Crystal record: PtRhIn4 (P4/mmm)

This crystal was derived from RhSn2 (Fm-3m) by replacing Sn by Ge, then replacing Ge by In, then making a 1 + 1 superlattice of Rh and Pt (110) planes.

Method
Structure relaxed by r2SCAN in the program VASP. Also run on that structure: the hybrid HSE06 (VASP). Relaxed separately: PBEsol (VASP) and the machine-learned potential MACE-MPA-0.

Computing times, on virtual CPUs of a shared Intel Xeon server
Method | k-points | One run
r2SCAN (VASP) | 9×9×7 | not given
r2SCAN (GPAW) | 9×9×7 | 1.8 min on 6 CPUs
PBEsol (VASP) | 9×9×7 | not given
MS0 (VASP) | 9×9×7 | not given
HSE06 (VASP) | 8×8×6 | not given
MACE-MPA-0 | n/a | under 1 s on 1 CPU
PBEsol+DMFT (w2dynamics) | 8×8×6 | not given
One run is the wall time to compute the 6-atom cell from scratch, at fixed geometry with those k-points, plus any analysis of its bands, orbitals and charges, which differs between methods. HSE06 (VASP) takes its exact exchange from every second k-point along each axis. DMFT's k-points and times are for primitive cells, which can have fewer atoms, and one run covers its bands and all the iterations of its loop.

HSE06 tends to make a metal's bands too wide and its moments too large, so a GGA is often nearer to measurement. The density of states is a broadened average over interpolated bands, and can be 20% or more from the value at the Fermi level itself.

Structure
The crystal is tetragonal, P4/mmm (No. 123), with a = 4.505 Å, c = 6.376 Å. Its sites are Pt 1a (0, 0, 0); Rh 1d (1/2, 1/2, 1/2); In 4i (0, 1/2, 0.255).

Properties
Property | r2SCAN | HSE06 | PBEsol | MACE-MPA-0
Formation energy (eV/atom) | −0.498 | n/a | −0.385 | −0.398
Volume per atom (Å³) | 21.57 | n/a | 21.17 | 22.27
Bulk modulus (GPa) | n/a | n/a | n/a | 79
Density of states within 0.4 eV of E_F (states/eV per atom) | 0.43 | 0.35 | 0.45 | n/a

It has no band gap in r2SCAN. It has none in HSE06 either. Dynamical mean-field theory (PBEsol+DMFT in w2dynamics; U = 4.5 eV and J = 0.67 eV on Rh d) describes the paramagnet at 600 K. Such results depend on U and J. The paramagnet is a Fermi liquid. It has a mass enhancement of 1.0 and no large unscreened d moment.

Stability
At 0 K, MACE-MPA-0 finds no imaginary vibration in a supercell of 48 atoms.